Relaxed structures: Al2NP

One point defect at a time was put into Al2NP: P interstitial; Cu interstitial. The perfect cell has 32 atoms. Its lattice was held, and the atoms relaxed.

A neutral P interstitial in Al2NP (P-4m2), 32-atom cell, relaxed in r2SCAN:
33
Lattice="6.9622 0 4.886 0 6.9622 4.886 0 -6.9622 4.886" pbc="T T T"
P 1.835 1.746 2.549
Al 4.6 -0.09 3.742
Al 1.777 -3.464 3.918
Al 1.561 -0.059 3.906
Al 1.742 3.418 4.037
N 0.057 -3.321 4.908
N 3.169 -0.103 4.923
N 3.492 3.439 4.915
Al 3.471 1.689 5.793
Al 0.157 -4.888 5.949
Al 3.372 -1.821 5.9
Al 0.005 -1.712 5.932
P 5.267 1.642 7.223
P 1.799 1.782 7.28
P 1.758 5.207 7.279
P 5.26 -5.257 7.437
P 5.144 -1.833 7.365
P 5.182 5.091 7.351
P 1.694 -1.748 7.492
Al 5.303 -0.047 8.783
Al 2.127 0.104 8.766
Al 5.194 3.32 8.816
Al 5.226 -3.499 8.919
N 6.918 -0.097 9.801
N 3.693 0.004 9.807
N 0.707 0.654 9.801
N 6.912 3.116 9.792
N 3.47 3.417 9.801
P 6.517 6.464 9.801
Al 3.516 -1.789 10.683
Al 6.956 1.508 10.809
Al 3.551 1.724 10.797
Al 6.925 4.547 10.974

A neutral P interstitial in Al2NP (P-4m2), 32-atom cell, relaxed in PBEsol:
33
Lattice="6.9548 0 4.8824 0 6.9548 4.8824 0 -6.9548 4.8824" pbc="T T T"
P 1.841 1.742 2.523
Al 4.536 -0.062 3.724
Al 1.787 -3.439 3.928
Al 1.538 -0.053 3.896
Al 1.748 3.407 4.036
N 0.061 -3.315 4.893
N 3.13 -0.085 4.932
N 3.494 3.441 4.911
Al 3.46 1.695 5.787
Al 0.146 -4.892 5.925
Al 3.365 -1.807 5.88
Al 0.019 -1.715 5.922
Al 0 1.486 5.926
P 5.256 1.648 7.214
P 5.155 -1.798 7.328
P 1.795 1.788 7.3
P 1.779 5.214 7.262
P 5.266 -5.228 7.443
P 5.209 5.103 7.377
P 1.701 -1.752 7.491
Al 5.293 -0.034 8.783
Al 2.116 0.093 8.78
Al 5.201 3.312 8.825
Al 5.227 -3.467 8.92
N 6.902 -0.105 9.794
N 3.693 0.009 9.812
N 0.652 0.599 9.794
N 6.922 3.077 9.772
N 3.479 3.426 9.794
P 6.453 6.4 9.794
Al 3.54 -1.78 10.668
Al 3.568 1.734 10.777
Al 6.946 4.483 10.981

A neutral Cu interstitial in Al2NP (P-4m2), 32-atom cell, relaxed in r2SCAN:
33
Lattice="6.9622 0 4.886 0 6.9622 4.886 0 -6.9622 4.886" pbc="T T T"
Cu 0 -0.771 1.273
Al 1.771 0.034 3.846
Al 1.796 -3.389 3.937
Al 5.265 0.138 3.91
Al 1.719 3.53 3.908
N 0 -6.497 4.707
N 0 -0.103 4.749
N 0 -3.331 4.801
N 3.484 0.079 4.818
N 0 3.216 4.836
Al 0 1.476 5.68
Al 0 -4.974 5.796
Al 0 -1.698 5.82
Al 3.451 -1.661 5.76
Al 3.476 1.816 5.757
Al 0 3.817 6.611
P 5.203 -1.699 7.227
P 1.7 1.859 7.215
P 1.76 5.263 7.227
P 1.766 -5.147 7.273
P 1.737 -1.642 7.328
P 5.196 1.815 7.273
Al 5.191 0.034 8.732
Al 5.166 -3.389 8.823
Al 1.697 0.138 8.796
Al 5.243 3.53 8.794
N 3.473 -3.406 9.72
N 3.478 0.079 9.704
N 3.49 3.556 9.72
Al 3.511 -1.661 10.646
Al 3.486 1.816 10.643
P 5.262 1.859 12.101
P 5.225 -1.642 12.214

A neutral Cu interstitial in Al2NP (P-4m2), 32-atom cell, relaxed in PBEsol:
33
Lattice="6.9548 0 4.8824 0 6.9548 4.8824 0 -6.9548 4.8824" pbc="T T T"
Cu 0 -0.759 1.28
Al 1.767 0.031 3.842
Al 1.794 -3.383 3.937
Al 5.256 0.137 3.917
Al 1.714 3.531 3.918
N 0 -6.495 4.707
N 0 -0.114 4.733
N 0 -3.327 4.787
N 3.478 0.079 4.812
N 0 3.213 4.836
Al 3.442 -1.659 5.745
Al 0 1.465 5.666
Al 3.469 1.815 5.746
Al 0 -4.966 5.793
Al 0 -1.699 5.813
Al 0 3.799 6.629
P 5.194 -1.695 7.211
P 1.695 1.855 7.21
P 1.761 5.259 7.211
P 1.768 -5.137 7.27
P 1.738 -1.639 7.324
P 5.187 1.818 7.27
Al 5.188 0.031 8.724
Al 5.161 -3.383 8.819
Al 1.699 0.137 8.8
Al 5.241 3.531 8.801
N 3.469 -3.402 9.713
N 3.477 0.079 9.694
N 3.486 3.553 9.713
Al 3.513 -1.659 10.628
Al 3.486 1.815 10.628
P 5.26 1.855 12.092
P 5.217 -1.639 12.206
